Relaxed structures: CsSnI3

In CsSnI3, a fraction x of the I atoms was replaced by Cl. Every composition used one cell of 5 atoms with 3 of these sites, and the atoms and the lattice relaxed.

CsSnI3 (Pm-3m), unstable to distortion according to a learned potential, relaxed in optB88-vdW (CP2K):
{"group": "Pm-3m", "cell": {"a": 6.29}, "sites": [["Cs", "1a", 0, 0, 0], ["I", "3c", 0, 0.5, 0.5], ["Sn", "1b", 0.5, 0.5, 0.5]]}

CsSnI2Cl (P4/mmm), unstable to distortion according to a learned potential, relaxed in PBEsol (VASP):
{"group": "P4/mmm", "cell": {"a": 6.206, "c": 5.473}, "sites": [["Cl", "1c", 0.5, 0.5, 0], ["Cs", "1a", 0, 0, 0], ["I", "2e", 0, 0.5, 0.5], ["Sn", "1d", 0.5, 0.5, 0.5]]}

CsSnI2Cl (P4/mmm), unstable to distortion according to a learned potential, relaxed in optB88-vdW (CP2K):
{"group": "P4/mmm", "cell": {"a": 6.342, "c": 5.561}, "sites": [["Cl", "1c", 0.5, 0.5, 0], ["Cs", "1a", 0, 0, 0], ["I", "2e", 0, 0.5, 0.5], ["Sn", "1d", 0.5, 0.5, 0.5]]}

CsSnICl2 (P4/mmm), unstable to distortion according to a learned potential, relaxed in r2SCAN (VASP):
{"group": "P4/mmm", "cell": {"a": 5.597, "c": 6.269}, "sites": [["Cl", "2e", 0, 0.5, 0.5], ["Cs", "1a", 0, 0, 0], ["I", "1c", 0.5, 0.5, 0], ["Sn", "1d", 0.5, 0.5, 0.5]]}

CsSnICl2 (P4/mmm), unstable to distortion according to a learned potential, relaxed in PBEsol (VASP):
{"group": "P4/mmm", "cell": {"a": 5.536, "c": 6.208}, "sites": [["Cl", "2e", 0, 0.5, 0.5], ["Cs", "1a", 0, 0, 0], ["I", "1c", 0.5, 0.5, 0], ["Sn", "1d", 0.5, 0.5, 0.5]]}

CsSnICl2 (P4/mmm), unstable to distortion according to a learned potential, relaxed in optB88-vdW (CP2K):
{"group": "P4/mmm", "cell": {"a": 5.636, "c": 6.321}, "sites": [["Cl", "2e", 0, 0.5, 0.5], ["Cs", "1a", 0, 0, 0], ["I", "1c", 0.5, 0.5, 0], ["Sn", "1d", 0.5, 0.5, 0.5]]}

CsSnCl3 (Pm-3m), unstable to distortion according to a learned potential, relaxed in optB88-vdW (CP2K):
{"group": "Pm-3m", "cell": {"a": 5.613}, "sites": [["Cl", "3c", 0, 0.5, 0.5], ["Cs", "1a", 0, 0, 0], ["Sn", "1b", 0.5, 0.5, 0.5]]}
